Relaxed structures: MoAlSi

Films of MoAlSi with (0001) faces were cut to different thicknesses. Each has the bulk's composition, and bare surfaces. The in-plane lattice was held at the bulk's, and all atoms relaxed.

The (0001) surface of MoAlSi (P3212), 4.4 Å film, relaxed in PBEsol (VASP):
6
Lattice="4.7184 0 0 -2.3592 4.0862 0 0 0 15.1913" pbc="T T F"
Al 1.362 1.964 6.299
Si 3.682 0.803 6.42
Mo -0.88 3.408 6.756
Mo 0.88 3.408 8.436
Si 1.036 0.803 8.772
Al 3.357 1.964 8.892

The (0001) surface of MoAlSi (P3212), 6.6 Å film, relaxed in PBEsol (VASP):
9
Lattice="4.7184 0 0 -2.3592 4.0862 0 0 0 17.3827" pbc="T T F"
Al 1.058 2.095 6.404
Si 3.447 0.742 6.481
Mo -1.301 3.507 6.608
Si 1.313 0.758 8.691
Al -1.111 2.083 8.691
Mo 1.292 3.47 8.691
Mo 0.028 1.206 10.775
Si 2.366 2.615 10.902
Al -0.015 3.955 10.978

The (0001) surface of MoAlSi (P3212), 8.8 Å film, relaxed in PBEsol (VASP):
12
Lattice="4.7184 0 0 -2.3592 4.0862 0 0 0 19.574" pbc="T T F"
Al 1.139 2.088 6.434
Si 3.517 0.699 6.507
Mo -1.225 3.495 6.568
Si 1.28 0.729 8.672
Al -1.14 2.088 8.668
Mo 1.268 3.459 8.739
Mo -0.002 1.259 10.835
Si 2.368 2.613 10.902
Al -0.019 4.029 10.906
Mo -1.28 3.399 13.006
Si 3.512 0.691 13.067
Al 1.121 2.056 13.14

The (0001) surface of MoAlSi (P3212), 11.0 Å film, relaxed in PBEsol (VASP):
15
Lattice="4.7184 0 0 -2.3592 4.0862 0 0 0 21.7654" pbc="T T F"
Al 1.139 2.06 6.434
Si 3.508 0.678 6.508
Mo -1.225 3.468 6.566
Si 1.244 0.706 8.679
Al -1.161 2.056 8.681
Mo 1.24 3.431 8.725
Mo 0 1.28 10.883
Si 2.359 2.652 10.883
Al 0 4.051 10.883
Mo -1.24 3.431 13.041
Si 3.474 0.706 13.087
Al 1.161 2.056 13.084
Mo 1.225 3.468 15.2
Si 1.211 0.678 15.257
Al -1.139 2.06 15.331
